Crystal record: Sr3Ta2O8 (R-3m)

Sr3Ta2O8 was built from Ba3Nb2O8 (R-3m) by replacing Ba by Sr, then replacing Nb by Ta.

We optimised the atoms and lattice with plane-wave r2SCAN in VASP, keeping the symmetry. We then ran the hybrid HSE06@PBE (GPAW) on the result. For comparison we relaxed it with PBEsol (VASP) and the machine-learned potential SevenNet-0.

Computing times, on virtual CPUs of a shared Intel Xeon server
Method | k-points | One run
r2SCAN (VASP) | 5×5×5 | not given
r2SCAN (GPAW) | 5×5×5 | 20 min on 8 CPUs
PBEsol (VASP) | 5×5×5 | not given
mBJ (VASP) | 5×5×5 | not given
HSE06@PBE (GPAW) | 3×3×3 | 6.1 min on 4 CPUs
SevenNet-0 | n/a | under 1 s on 1 CPU
One run is the wall time to compute the 13-atom cell from scratch, at fixed geometry with those k-points, plus any analysis of its bands, orbitals and charges, which differs between methods.

A machine-learned potential finds that this structure, once disturbed, distorts and gains at least 10 meV per atom.

Property | r2SCAN | HSE06@PBE | PBEsol | SevenNet-0
Band gap (eV) | 4.85 | 5.73 | 4.11 | n/a
Formation energy (eV/atom) | −3.240 | n/a | −3.019 | −2.997
Volume per atom (Å³) | 15.82 | n/a | 15.58 | 16.34
Harmonic-mean electron mass (m_e) | 0.436 | n/a | 0.421 | n/a

In r2SCAN the gap is nearly direct; the valence edge is mainly O p; the conduction edge is mainly O s and Sr s.

At 0 K, SevenNet-0 finds it unstable against strain.

data_Sr3Ta2O8
_symmetry_space_group_name_H-M 'R-3m'
_symmetry_Int_Tables_number 166
_cell_length_a 5.949
_cell_length_b 5.949
_cell_length_c 20.131
_cell_angle_alpha 90
_cell_angle_beta 90
_cell_angle_gamma 120
loop_
_atom_site_label
_atom_site_fract_x
_atom_site_fract_y
_atom_site_fract_z
O1 0.1628 0.3257 0.1008
O2 0 0 0.3126
Ta1 0 0 0.4039
Sr1 0 0 0
Sr2 0 0 0.1941

Ta has 4 O at 1.84 to 1.86 Å.